Relaxed structures: MgCu2ZnO4

In MgCu2ZnO4, every Cu atom was replaced by Sn or Hg. Each began in the structure of MgCu2ZnO4, and the atoms and the lattice relaxed within its symmetry.

MgCu2ZnO4 (Pmmm), unstable to distortion according to a learned potential, relaxed in PBE (VASP):
{"group": "Pmmm", "cell": {"a": 3.031, "b": 4.244, "c": 6.047}, "sites": [["Cu", "2q", 0, 0, 0.2486], ["Mg", "1f", 0.5, 0.5, 0], ["O", "1b", 0.5, 0, 0], ["O", "1d", 0.5, 0, 0.5], ["O", "2r", 0, 0.5, 0.2436], ["Zn", "1h", 0.5, 0.5, 0.5]]}

MgSn2ZnO4 (Pmmm), unstable to distortion according to a learned potential, relaxed in PBE (VASP):
{"group": "Pmmm", "cell": {"a": 3.288, "b": 4.328, "c": 7.846}, "sites": [["Mg", "1f", 0.5, 0.5, 0], ["O", "1b", 0.5, 0, 0], ["O", "1d", 0.5, 0, 0.5], ["O", "2r", 0, 0.5, 0.1784], ["Sn", "2q", 0, 0, 0.2384], ["Zn", "1h", 0.5, 0.5, 0.5]]}

MgHg2ZnO4 (Pmmm), unstable to distortion according to a learned potential, relaxed in PBE (VASP):
{"group": "Pmmm", "cell": {"a": 3.346, "b": 4.648, "c": 6.672}, "sites": [["Hg", "2q", 0, 0, 0.25], ["Mg", "1f", 0.5, 0.5, 0], ["O", "1b", 0.5, 0, 0], ["O", "1d", 0.5, 0, 0.5], ["O", "2r", 0, 0.5, 0.2445], ["Zn", "1h", 0.5, 0.5, 0.5]]}

MgSn2ZnO4 (Pmmm), held on the lattice of MgCu2ZnO4, relaxed in PBE (VASP):
{"group": "Pmmm", "cell": {"a": 3.031, "b": 4.244, "c": 6.046}, "sites": [["Mg", "1f", 0.5, 0.5, 0], ["O", "1b", 0.5, 0, 0], ["O", "1d", 0.5, 0, 0.5], ["O", "2r", 0, 0.5, 0.2113], ["Sn", "2q", 0, 0, 0.2527], ["Zn", "1h", 0.5, 0.5, 0.5]]}
